Relaxed structures: In2AlN2As

In In2AlN2As, every Al atom was replaced by B or Ga. Each began in the structure of In2AlN2As, and the atoms and the lattice relaxed within its symmetry.

In2AlN2As (P3m1), relaxed in optB86b-vdW (VASP):
{"group": "P3m1", "cell": {"a": 3.651, "c": 18.408}, "sites": [["Al", "1a", 0, 0, 0.3448], ["Al", "1b", "1/3", "2/3", 0.8504], ["As", "1b", "1/3", "2/3", 0.2865], ["As", "1b", "1/3", "2/3", 0.6285], ["In", "1a", 0, 0, 0.7061], ["In", "1a", 0, 0, 0.9878], ["In", "1b", "1/3", "2/3", 0.1424], ["In", "1b", "1/3", "2/3", 0.4833], ["N", "1a", 0, 0, 0.1061], ["N", "1a", 0, 0, 0.4476], ["N", "1a", 0, 0, 0.8247], ["N", "1b", "1/3", "2/3", 0.9516]]}

In2BN2As (P3m1), unstable to distortion according to a learned potential, relaxed in PBEsol (our DFT code):
{"group": "P3m1", "cell": {"a": 3.267, "c": 19.886}, "sites": [["As", "1b", "1/3", "2/3", 0.2846], ["As", "1b", "1/3", "2/3", 0.5857], ["B", "1a", 0, 0, 0.3286], ["B", "1b", "1/3", "2/3", 0.8824], ["In", "1a", 0, 0, 0.0005], ["In", "1a", 0, 0, 0.7472], ["In", "1b", "1/3", "2/3", 0.1534], ["In", "1b", "1/3", "2/3", 0.4547], ["N", "1a", 0, 0, 0.1066], ["N", "1a", 0, 0, 0.4027], ["N", "1a", 0, 0, 0.8573], ["N", "1b", "1/3", "2/3", 0.9564]]}

In2GaN2As (P3m1), relaxed in r2SCAN (our DFT code):
{"group": "P3m1", "cell": {"a": 3.668, "c": 18.281}, "sites": [["As", "1b", "1/3", "2/3", 0.287], ["As", "1b", "1/3", "2/3", 0.629], ["Ga", "1a", 0, 0, 0.3429], ["Ga", "1b", "1/3", "2/3", 0.8496], ["In", "1a", 0, 0, 0.7042], ["In", "1a", 0, 0, 0.988], ["In", "1b", "1/3", "2/3", 0.1417], ["In", "1b", "1/3", "2/3", 0.4839], ["N", "1a", 0, 0, 0.1068], ["N", "1a", 0, 0, 0.4499], ["N", "1a", 0, 0, 0.8223], ["N", "1b", "1/3", "2/3", 0.9546]]}

In2GaN2As (P3m1), relaxed in PBEsol (our DFT code):
{"group": "P3m1", "cell": {"a": 3.645, "c": 18.359}, "sites": [["As", "1b", "1/3", "2/3", 0.2857], ["As", "1b", "1/3", "2/3", 0.6286], ["Ga", "1a", 0, 0, 0.3434], ["Ga", "1b", "1/3", "2/3", 0.8497], ["In", "1a", 0, 0, 0.7059], ["In", "1a", 0, 0, 0.9881], ["In", "1b", "1/3", "2/3", 0.141], ["In", "1b", "1/3", "2/3", 0.4838], ["N", "1a", 0, 0, 0.1065], ["N", "1a", 0, 0, 0.4496], ["N", "1a", 0, 0, 0.8229], ["N", "1b", "1/3", "2/3", 0.9548]]}

In2GaN2As (P3m1), relaxed in optB86b-vdW (VASP):
{"group": "P3m1", "cell": {"a": 3.671, "c": 18.516}, "sites": [["As", "1b", "1/3", "2/3", 0.2857], ["As", "1b", "1/3", "2/3", 0.6285], ["Ga", "1a", 0, 0, 0.3432], ["Ga", "1b", "1/3", "2/3", 0.8499], ["In", "1a", 0, 0, 0.7061], ["In", "1a", 0, 0, 0.9883], ["In", "1b", "1/3", "2/3", 0.1411], ["In", "1b", "1/3", "2/3", 0.4836], ["N", "1a", 0, 0, 0.1065], ["N", "1a", 0, 0, 0.4493], ["N", "1a", 0, 0, 0.823], ["N", "1b", "1/3", "2/3", 0.9547]]}

In2GaN2As (P3m1), held on the lattice of In2AlN2As, relaxed in r2SCAN (our DFT code):
{"group": "P3m1", "cell": {"a": 3.644, "c": 18.241}, "sites": [["As", "1b", "1/3", "2/3", 0.2867], ["As", "1b", "1/3", "2/3", 0.6286], ["Ga", "1a", 0, 0, 0.343], ["Ga", "1b", "1/3", "2/3", 0.8495], ["In", "1a", 0, 0, 0.7043], ["In", "1a", 0, 0, 0.9881], ["In", "1b", "1/3", "2/3", 0.142], ["In", "1b", "1/3", "2/3", 0.4841], ["N", "1a", 0, 0, 0.1069], ["N", "1a", 0, 0, 0.4499], ["N", "1a", 0, 0, 0.8223], ["N", "1b", "1/3", "2/3", 0.9546]]}

In2GaN2As (P3m1), held on the lattice of In2AlN2As, relaxed in PBEsol (our DFT code):
{"group": "P3m1", "cell": {"a": 3.625, "c": 18.287}, "sites": [["As", "1b", "1/3", "2/3", 0.2854], ["As", "1b", "1/3", "2/3", 0.6283], ["Ga", "1a", 0, 0, 0.3434], ["Ga", "1b", "1/3", "2/3", 0.8495], ["In", "1a", 0, 0, 0.7059], ["In", "1a", 0, 0, 0.9882], ["In", "1b", "1/3", "2/3", 0.1412], ["In", "1b", "1/3", "2/3", 0.4839], ["N", "1a", 0, 0, 0.1066], ["N", "1a", 0, 0, 0.4497], ["N", "1a", 0, 0, 0.823], ["N", "1b", "1/3", "2/3", 0.9548]]}
